Computed properties of Pb2CdSnTe4 (R3m)

Pb2CdSnTe4 was derived from Pb2CdSnSe4 (R3m; itself made from Pb3CdSe4 by substitution) by replacing Se by Te.

VASP relaxed the cell in HSE06, with PBE PAW potentials (Cd, Sn_d, Te_GW, Pb_d), a 450 eV cutoff, Gaussian smearing of 0.02 eV, 25% exact exchange screened at 0.2 1/Å, and energies, forces and stresses corrected to twice the k-points along each axis by r2SCAN's change. A copy was also relaxed with r2SCAN (VASP) and the machine-learned potential PET-MAD-S 1.6.

Computing times, on virtual CPUs of a shared Intel Xeon server
Method | k-points | One run
HSE06 (VASP) | 3×3×3 | 5.5 min on 12 CPUs
r2SCAN (VASP) | 6×6×6 | 3.2 min on 8 CPUs
SCAN (VASP) | 6×6×6 | 7.7 min on 2 CPUs
MS-B86bl (VASP) | 6×6×6 | 3.9 min on 4 CPUs
PET-MAD-S 1.6 | n/a | under 1 s on 1 CPU
One run is the wall time to compute the 8-atom cell from scratch, at fixed geometry with those k-points, plus any analysis of its bands, orbitals and charges, which differs between methods. Semilocal runs correct the energies, forces and stresses of HSE06 (VASP) for a coarse k-mesh, and a single run's time leaves them out.

Spin-orbit coupling is left out of the properties listed below, though the crystal holds Pb and Te. The HSE06 k-mesh is coarse, which can put its gap about 0.1 eV off.

The crystal is trigonal (R3m). Its primitive cell in POSCAR format:
Pb2CdSnTe4
1.0
2.2541 3.9043 0
-2.2541 3.9043 0
0 -2.6029 14.6209
Te Cd Sn Pb
4 1 1 2
Direct
0.122 0.122 0.366
0.3728 0.3728 0.1184
0.6311 0.6311 0.8932
0.8763 0.8763 0.6289
0.0003 0.0003 0.0009
0.7468 0.7468 0.2403
0.2524 0.2524 0.7572
0.4984 0.4984 0.4951

At 0 K, PET-MAD-S 1.6 finds no imaginary vibration in a supercell of 32 atoms.

Band gap (eV): HSE06 gives 0.55, r2SCAN gives 0.35
Formation energy (eV/atom): HSE06 gives −0.396, r2SCAN gives −0.417, PET-MAD-S 1.6 gives −0.434
Volume per atom (Å³): HSE06 gives 32.17, r2SCAN gives 32.47, PET-MAD-S 1.6 gives 32.66
Bulk modulus (GPa): PET-MAD-S 1.6 gives 40

In HSE06 the gap is indirect. Local-orbital PBEsol in the program PySCF disagrees on the band gap, giving 0.08 eV.